Relaxed structures: SnTe

In SnTe, one Sn atom in 16 was replaced by Cr, Se or Pt. All runs used one cell of 32 atoms, in which the atoms and the lattice relaxed.

Cr substituting for Sn in SnTe (Fm-3m), 1 in 16, spin-polarized, relaxed in r2SCAN:
{"group": "Im-3m", "cell": {"a": 12.661}, "sites": [["Cr", "2a", 0, 0, 0], ["Sn", "6b", 0, 0, 0.5], ["Sn", "24h", 0, 0.249, 0.249], ["Te", "8c", 0.25, 0.25, 0.25], ["Te", "12d", 0, 0.25, 0.5], ["Te", "12e", 0, 0, 0.2376]]}

Cr substituting for Sn in SnTe (Fm-3m), 1 in 16, spin-polarized, relaxed in PBEsol:
{"group": "Im-3m", "cell": {"a": 12.493}, "sites": [["Cr", "2a", 0, 0, 0], ["Sn", "6b", 0, 0, 0.5], ["Sn", "24h", 0, 0.249, 0.249], ["Te", "8c", 0.25, 0.25, 0.25], ["Te", "12d", 0, 0.25, 0.5], ["Te", "12e", 0, 0, 0.2337]]}

Se substituting for Sn in SnTe (Fm-3m), 1 in 16, relaxed in r2SCAN:
{"group": "Im-3m", "cell": {"a": 12.691}, "sites": [["Se", "2a", 0, 0, 0], ["Sn", "6b", 0, 0, 0.5], ["Sn", "24h", 0, 0.2503, 0.2503], ["Te", "8c", 0.25, 0.25, 0.25], ["Te", "12d", 0, 0.25, 0.5], ["Te", "12e", 0, 0, 0.2523]]}

Se substituting for Sn in SnTe (Fm-3m), 1 in 16, relaxed in PBEsol:
{"group": "Im-3m", "cell": {"a": 12.533}, "sites": [["Se", "2a", 0, 0, 0], ["Sn", "6b", 0, 0, 0.5], ["Sn", "24h", 0, 0.2504, 0.2504], ["Te", "8c", 0.25, 0.25, 0.25], ["Te", "12d", 0, 0.25, 0.5], ["Te", "12e", 0, 0, 0.2494]]}

Pt substituting for Sn in SnTe (Fm-3m), 1 in 16, relaxed in r2SCAN:
{"group": "Im-3m", "cell": {"a": 12.609}, "sites": [["Pt", "2a", 0, 0, 0], ["Sn", "6b", 0, 0, 0.5], ["Sn", "24h", 0, 0.2489, 0.2489], ["Te", "8c", 0.25, 0.25, 0.25], ["Te", "12d", 0, 0.25, 0.5], ["Te", "12e", 0, 0, 0.229]]}

Pt substituting for Sn in SnTe (Fm-3m), 1 in 16, relaxed in PBEsol:
{"group": "Im-3m", "cell": {"a": 12.454}, "sites": [["Pt", "2a", 0, 0, 0], ["Sn", "6b", 0, 0, 0.5], ["Sn", "24h", 0, 0.2492, 0.2492], ["Te", "8c", 0.25, 0.25, 0.25], ["Te", "12d", 0, 0.25, 0.5], ["Te", "12e", 0, 0, 0.2276]]}
